Relaxed structures: VOF3

One point defect at a time was put into a sheet of VOF3: O vacancy; F vacancy (site 2 of 3). The perfect cell has 40 atoms. Its lattice was held, and the atoms relaxed.

A sheet of VOF3, relaxed in HSE06:
40
Lattice="0 -10.3313 0 9.5063 5.1656 0 0 0 17.586" pbc="T T F"
O 4.47 -6.49 6.734
F 2.904 -4.465 6.692
F 7.657 -3.283 6.692
O 4.47 -1.324 6.734
O 9.224 -1.259 6.734
F 2.904 0.701 6.692
F 7.657 1.882 6.692
O 9.224 3.907 6.734
V 3.692 -5.599 7.702
V 8.445 -2.15 7.702
V 3.692 -0.433 7.702
V 8.445 3.016 7.702
F 0.251 -8.659 8.157
F 2.335 -6.591 8.194
F 7.089 -6.323 8.194
F 5.005 -4.256 8.157
F 0.251 -3.493 8.157
F 2.335 -1.426 8.194
F 7.089 -1.157 8.194
F 5.005 0.91 8.157
F 4.502 -6.076 9.429
F 2.418 -4.008 9.392
F 7.171 -3.74 9.392
F 9.255 -1.673 9.429
F 4.502 -0.91 9.429
F 2.418 1.157 9.392
F 7.171 1.426 9.392
F 9.255 3.493 9.429
V 1.062 -8.182 9.884
V 5.815 -4.732 9.884
V 1.062 -3.016 9.884
V 5.815 0.433 9.884
O 0.283 -9.073 10.852
F 1.849 -7.048 10.894
F 6.602 -5.866 10.894
O 0.283 -3.907 10.852
O 5.036 -3.842 10.852
F 1.849 -1.882 10.894
F 6.602 -0.701 10.894
O 5.036 1.324 10.852

A sheet of VOF3, relaxed in PBEsol:
40
Lattice="0 -10.1964 0 9.3837 5.0982 0 0 0 17.586" pbc="T T F"
F 2.846 -4.427 6.662
F 7.538 -3.221 6.662
F 2.846 0.671 6.662
F 7.538 1.878 6.662
O 4.381 -6.496 6.787
O 4.381 -1.398 6.787
O 9.073 -1.151 6.787
O 9.073 3.947 6.787
V 3.61 -5.532 7.732
V 8.302 -2.116 7.732
V 3.61 -0.434 7.732
V 8.302 2.983 7.732
F 0.275 -8.531 8.114
F 4.967 -4.214 8.114
F 0.275 -3.433 8.114
F 4.967 0.884 8.114
F 2.233 -6.496 8.264
F 6.925 -6.249 8.264
F 2.233 -1.398 8.264
F 6.925 -1.151 8.264
F 2.458 -3.947 9.323
F 7.15 -3.7 9.323
F 2.458 1.151 9.323
F 7.15 1.398 9.323
F 4.416 -5.982 9.472
F 9.108 -1.665 9.472
F 4.416 -0.884 9.472
F 9.108 3.433 9.472
V 1.081 -8.081 9.854
V 5.773 -4.665 9.854
V 1.081 -2.983 9.854
V 5.773 0.434 9.854
O 0.311 -9.045 10.799
O 0.311 -3.947 10.799
O 5.003 -3.7 10.799
O 5.003 1.398 10.799
F 1.845 -6.976 10.924
F 6.537 -5.77 10.924
F 1.845 -1.878 10.924
F 6.537 -0.671 10.924

A sheet of VOF3, relaxed in r2SCAN:
40
Lattice="0 -9.5668 0 9.2523 4.7834 0 0 0 17.586" pbc="T T F"
O 4.316 -6.006 6.689
F 2.732 -3.979 6.726
F 7.358 -3.196 6.726
O 4.316 -1.223 6.689
O 8.942 -1.169 6.689
F 2.732 0.804 6.726
F 7.358 1.588 6.726
O 8.942 3.614 6.689
V 3.538 -5.137 7.708
V 8.164 -2.038 7.708
V 3.538 -0.353 7.708
V 8.164 2.745 7.708
F 0.243 -8.126 8.188
F 2.186 -6.181 8.178
F 6.812 -5.778 8.178
F 4.869 -3.832 8.188
F 0.243 -3.343 8.188
F 2.186 -1.398 8.178
F 6.812 -0.994 8.178
F 4.869 0.951 8.188
F 4.383 -5.734 9.398
F 2.44 -3.789 9.408
F 7.067 -3.386 9.408
F 9.009 -1.441 9.398
F 4.383 -0.951 9.398
F 2.44 0.994 9.408
F 7.067 1.398 9.408
F 9.009 3.343 9.398
V 1.088 -7.529 9.878
V 5.714 -4.43 9.878
V 1.088 -2.745 9.878
V 5.714 0.353 9.878
O 0.311 -8.398 10.897
F 1.894 -6.371 10.86
F 6.52 -5.587 10.86
O 0.311 -3.614 10.897
O 4.937 -3.561 10.897
F 1.894 -1.588 10.86
F 6.52 -0.804 10.86
O 4.937 1.223 10.897

A sheet of VOF3, relaxed in r2SCAN+D3(BJ)-ATM:
40
Lattice="0 -9.4351 0 9.2071 4.7176 0 0 0 17.586" pbc="T T F"
O 4.312 -5.924 6.681
F 2.696 -3.926 6.728
F 7.3 -3.15 6.728
O 4.312 -1.207 6.681
O 8.916 -1.152 6.681
F 2.696 0.791 6.728
F 7.3 1.567 6.728
O 8.916 3.565 6.681
V 3.522 -5.073 7.705
V 8.126 -2.003 7.705
V 3.522 -0.356 7.705
V 8.126 2.714 7.705
F 0.227 -8.038 8.197
F 2.185 -6.139 8.168
F 6.789 -5.655 8.168
F 4.83 -3.756 8.197
F 0.227 -3.32 8.197
F 2.185 -1.422 8.168
F 6.789 -0.937 8.168
F 4.83 0.961 8.197
F 4.377 -5.679 9.389
F 2.419 -3.78 9.418
F 7.022 -3.296 9.418
F 8.98 -1.397 9.389
F 4.377 -0.961 9.389
F 2.419 0.937 9.418
F 7.022 1.422 9.418
F 8.98 3.32 9.389
V 1.081 -7.432 9.881
V 5.685 -4.362 9.881
V 1.081 -2.714 9.881
V 5.685 0.356 9.881
O 0.291 -8.283 10.905
F 1.907 -6.285 10.858
F 6.511 -5.509 10.858
O 0.291 -3.565 10.905
O 4.895 -3.511 10.905
F 1.907 -1.567 10.858
F 6.511 -0.791 10.858
O 4.895 1.207 10.905

A neutral O vacancy in a sheet of VOF3, 40-atom cell, spin-polarized, relaxed in HSE06:
39
Lattice="0 -10.3313 0 9.5063 5.1656 0 0 0 17.586" pbc="T T F"
F 3.843 -5.377 6.543
F 7.627 1.967 6.498
F 2.827 0.607 6.646
O 9.138 4.022 6.668
F 7.568 -3.266 6.781
O 4.409 -1.391 6.761
O 9.137 -1.242 6.798
V 8.358 3.071 7.574
V 3.641 -0.461 7.699
V 8.389 -2.147 7.78
F 0.235 -3.418 7.978
F 4.977 0.885 8.04
F 0.217 -8.65 8.146
F 7 -6.318 8.102
V 3.448 -5.46 8.232
F 2.285 -1.473 8.226
F 7.032 -1.138 8.284
F 2.155 -6.757 8.387
F 4.967 -4.07 8.51
F 2.377 -4.058 9.171
F 7.178 1.455 9.205
F 2.444 1.108 9.334
F 4.478 -0.857 9.432
F 9.194 3.491 9.356
F 7.238 -3.624 9.517
F 9.237 -1.682 9.482
F 4.549 -5.993 9.735
V 0.987 -2.982 9.72
V 1.121 -8.17 9.838
V 5.824 0.487 9.781
V 5.876 -4.593 10.066
O 0.223 -3.931 10.636
O 5.059 1.453 10.685
O 0.338 -9.098 10.773
F 1.847 -1.993 10.807
F 1.885 -7.105 10.95
F 6.772 -5.807 10.892
F 6.604 -0.554 10.889
O 5.204 -3.764 11.167

A neutral O vacancy in a sheet of VOF3, 40-atom cell, spin-polarized, relaxed in PBEsol:
39
Lattice="0 -10.1964 0 9.3837 5.0982 0 0 0 17.586" pbc="T T F"
F 3.867 -5.529 6.592
F 2.777 0.649 6.641
F 7.35 2.113 6.588
O 4.45 -1.313 6.701
O 9.004 4.104 6.694
F 7.432 -3.175 6.799
O 9.104 -1.201 6.8
V 8.209 3.164 7.644
V 3.607 -0.442 7.675
V 8.297 -2.078 7.8
F 0.148 -3.333 7.923
F 2.286 -1.532 8.12
F 4.874 0.956 8.086
F 0.19 -8.575 8.17
F 6.883 -6.015 8.22
V 3.436 -5.434 8.247
F 2.181 -6.729 8.347
F 6.982 -1.006 8.291
F 4.905 -4.078 8.46
F 2.372 -4.132 9.056
F 2.373 0.975 9.339
F 7.022 1.566 9.287
F 4.44 -0.884 9.396
F 9.077 3.511 9.377
F 7.165 -3.49 9.535
F 9.157 -1.643 9.502
F 4.507 -6.037 9.638
V 0.959 -2.99 9.666
V 5.717 0.509 9.819
V 1.089 -8.128 9.866
V 5.871 -4.576 10.02
O 0.196 -3.959 10.612
F 1.946 -2.029 10.72
O 0.272 -9.024 10.84
O 4.883 1.414 10.769
F 1.924 -7.064 10.935
F 6.717 -5.787 10.903
F 6.532 -0.553 10.894
O 5.087 -3.79 11.111

A neutral O vacancy in a sheet of VOF3, 40-atom cell, spin-polarized, relaxed in r2SCAN:
39
Lattice="0 -9.5668 0 9.2523 4.7834 0 0 0 17.586" pbc="T T F"
F 3.723 -5.024 6.504
O 8.962 3.72 6.63
O 4.445 -1.224 6.685
O 9.004 -1.15 6.699
F 2.622 0.579 6.699
F 7.203 1.845 6.671
F 7.203 -2.985 6.802
V 8.157 -1.915 7.748
V 3.553 -0.464 7.695
V 8.112 2.925 7.651
F 6.86 -5.49 8.125
F 0.098 -3.289 8.084
F 2.317 -1.682 8.106
F 0.085 -8.159 8.193
F 2.192 -6.546 8.218
V 3.371 -5.154 8.187
F 6.92 -0.725 8.202
F 4.721 1.001 8.163
F 4.762 -3.7 8.464
F 2.275 -4.049 9.28
F 9.038 3.424 9.337
F 9.103 -1.414 9.397
F 4.46 -0.939 9.383
F 2.272 0.687 9.383
F 6.888 1.676 9.357
F 4.552 -5.758 9.538
F 7.005 -3.073 9.525
V 1.07 -7.651 9.83
V 0.96 -2.791 9.783
V 5.655 0.5 9.849
V 5.761 -4.241 9.986
F 2.003 -6.579 10.813
F 6.717 -5.403 10.828
O 0.138 -3.611 10.805
F 1.983 -1.799 10.764
O 0.212 -8.408 10.875
F 6.575 -0.547 10.851
O 4.79 1.288 10.862
O 4.957 -3.54 11.11
